Relaxed structures: Si4Ge3Sn

One point defect at a time was put into Si4Ge3Sn: Si vacancy (site 1 of 4); Si vacancy (site 3 of 4); Ge vacancy (next to 2 Ge and 2 Sn). The perfect cell has 32 atoms. Its lattice was held, and the atoms relaxed.

Si4Ge3Sn (Pmm2), relaxed in LDA (GPAW):
{"group": "Pmm2", "cell": {"a": 3.966, "b": 3.968, "c": 11.244}, "sites": [["Ge", "1a", 0, 0, 0.5159], ["Ge", "1c", 0.5, 0, 0.6409], ["Ge", "1d", 0.5, 0.5, 0.2288], ["Si", "1a", 0, 0, 0.9936], ["Si", "1b", 0, 0.5, 0.8772], ["Si", "1c", 0.5, 0, 0.1092], ["Si", "1d", 0.5, 0.5, 0.7617], ["Sn", "1b", 0, 0.5, 0.3727]]}

Si4Ge3Sn (Pmm2), relaxed in PW91 (VASP):
{"group": "Pmm2", "cell": {"a": 4.035, "b": 4.043, "c": 11.493}, "sites": [["Ge", "1a", 0, 0, 0.5165], ["Ge", "1c", 0.5, 0, 0.6427], ["Ge", "1d", 0.5, 0.5, 0.2269], ["Si", "1a", 0, 0, 0.9929], ["Si", "1b", 0, 0.5, 0.8779], ["Si", "1c", 0.5, 0, 0.1076], ["Si", "1d", 0.5, 0.5, 0.7632], ["Sn", "1b", 0, 0.5, 0.3723]]}

A neutral Si vacancy (site 1 of 4) in Si4Ge3Sn (Pmm2), 32-atom cell, relaxed in LDA (GPAW):
{"group": "Fmm2", "cell": {"a": 7.936, "b": 15.863, "c": 22.488}, "sites": [["Ge", "4a", 0, 0, 0.2588], ["Ge", "4a", 0, 0, 0.7573], ["Ge", "8c", 0, 0.1228, 0.3235], ["Ge", "8c", 0, 0.1238, 0.8216], ["Ge", "8c", 0, 0.2499, 0.2593], ["Ge", "16e", 0.2391, 0.124, 0.1095], ["Si", "4a", 0, 0, 0.4969], ["Si", "8b", 0.25, 0.25, 0.4388], ["Si", "8c", 0, 0.113, 0.0424], ["Si", "8c", 0, 0.1251, 0.5556], ["Si", "8c", 0, 0.2489, 0.9971], ["Si", "8d", 0.2362, 0, 0.9482], ["Si", "16e", 0.2468, 0.1214, 0.8847], ["Sn", "8b", 0.25, 0.25, 0.1851], ["Sn", "8d", 0.2487, 0, 0.1853]]}

A neutral Si vacancy (site 1 of 4) in Si4Ge3Sn (Pmm2), 32-atom cell, relaxed in PW91 (VASP):
{"group": "Fmm2", "cell": {"a": 8.087, "b": 16.139, "c": 22.987}, "sites": [["Ge", "4a", 0, 0, 0.2592], ["Ge", "4a", 0, 0, 0.7577], ["Ge", "8c", 0, 0.1233, 0.3238], ["Ge", "8c", 0, 0.1237, 0.8226], ["Ge", "8c", 0, 0.2498, 0.7596], ["Ge", "16e", 0.2411, 0.1247, 0.1091], ["Si", "4a", 0, 0, 0.497], ["Si", "8b", 0.25, 0.25, 0.4392], ["Si", "8c", 0, 0.1182, 0.0444], ["Si", "8c", 0, 0.1248, 0.5545], ["Si", "8c", 0, 0.2499, 0.4965], ["Si", "8d", 0.2459, 0, 0.9452], ["Si", "16e", 0.2476, 0.1224, 0.8848], ["Sn", "8b", 0.25, 0.25, 0.1858], ["Sn", "8d", 0.2488, 0, 0.1853]]}

A neutral Si vacancy (site 3 of 4) in Si4Ge3Sn (Pmm2), 32-atom cell, relaxed in LDA (GPAW):
{"group": "Fmm2", "cell": {"a": 7.936, "b": 15.863, "c": 22.488}, "sites": [["Ge", "4a", 0, 0, 0.2371], ["Ge", "4a", 0, 0, 0.7384], ["Ge", "8b", 0.25, 0.25, 0.4437], ["Ge", "8c", 0, 0.2488, 0.7388], ["Ge", "8d", 0.2155, 0, 0.4609], ["Ge", "16e", 0.2455, 0.1179, 0.388], ["Si", "4a", 0, 0, 0.0036], ["Si", "8b", 0.25, 0.25, 0.1772], ["Si", "8c", 0, 0.1203, 0.5551], ["Si", "8c", 0, 0.1234, 0.063], ["Si", "8c", 0, 0.2491, 0.0052], ["Si", "8d", 0.2489, 0, 0.6774], ["Si", "16e", 0.2444, 0.124, 0.6178], ["Sn", "8c", 0, 0.1226, 0.8137], ["Sn", "8c", 0, 0.1245, 0.3111]]}

A neutral Si vacancy (site 3 of 4) in Si4Ge3Sn (Pmm2), 32-atom cell, relaxed in PW91 (VASP):
{"group": "Fmm2", "cell": {"a": 8.087, "b": 16.139, "c": 22.987}, "sites": [["Ge", "4a", 0, 0, 0.2363], ["Ge", "4a", 0, 0, 0.737], ["Ge", "8b", 0.25, 0.25, 0.4448], ["Ge", "8c", 0, 0.2486, 0.7375], ["Ge", "8d", 0.2202, 0, 0.4601], ["Ge", "16e", 0.2463, 0.1185, 0.3879], ["Si", "4a", 0, 0, 0.0049], ["Si", "8b", 0.25, 0.25, 0.1766], ["Si", "8c", 0, 0.1231, 0.0632], ["Si", "8c", 0, 0.1248, 0.558], ["Si", "8c", 0, 0.248, 0.006], ["Si", "8d", 0.2492, 0, 0.6766], ["Si", "16e", 0.2462, 0.1243, 0.6181], ["Sn", "8c", 0, 0.1228, 0.8128], ["Sn", "8c", 0, 0.125, 0.3107]]}

A neutral Ge vacancy (next to 2 Ge and 2 Sn) in Si4Ge3Sn (Pmm2), 32-atom cell, relaxed in LDA (GPAW):
{"group": "Fmm2", "cell": {"a": 7.936, "b": 15.863, "c": 22.488}, "sites": [["Ge", "4a", 0, 0, 0.7525], ["Ge", "8c", 0, 0.1076, 0.3108], ["Ge", "8c", 0, 0.1223, 0.8201], ["Ge", "8c", 0, 0.2468, 0.2609], ["Ge", "16e", 0.2473, 0.1161, 0.1167], ["Si", "4a", 0, 0, 0.4957], ["Si", "4a", 0, 0, 0.9955], ["Si", "8b", 0.25, 0.25, 0.4368], ["Si", "8c", 0, 0.1226, 0.5563], ["Si", "8c", 0, 0.1243, 0.0548], ["Si", "8c", 0, 0.2496, 0.4968], ["Si", "8d", 0.2498, 0, 0.937], ["Si", "16e", 0.2437, 0.124, 0.3779], ["Sn", "8b", 0.25, 0.25, 0.1839], ["Sn", "8d", 0.1924, 0, 0.2026]]}

A neutral Ge vacancy (next to 2 Ge and 2 Sn) in Si4Ge3Sn (Pmm2), 32-atom cell, relaxed in PW91 (VASP):
{"group": "Fmm2", "cell": {"a": 8.087, "b": 16.139, "c": 22.987}, "sites": [["Ge", "4a", 0, 0, 0.7533], ["Ge", "8c", 0, 0.1079, 0.3134], ["Ge", "8c", 0, 0.1225, 0.8213], ["Ge", "8c", 0, 0.2463, 0.2614], ["Ge", "16e", 0.2478, 0.1164, 0.1149], ["Si", "4a", 0, 0, 0.4952], ["Si", "4a", 0, 0, 0.9955], ["Si", "8b", 0.25, 0.25, 0.4374], ["Si", "8c", 0, 0.1228, 0.5547], ["Si", "8c", 0, 0.1246, 0.0537], ["Si", "8c", 0, 0.2497, 0.4962], ["Si", "8d", 0.2493, 0, 0.9377], ["Si", "16e", 0.2449, 0.1241, 0.3794], ["Sn", "8b", 0.25, 0.25, 0.1835], ["Sn", "8d", 0.1934, 0, 0.201]]}
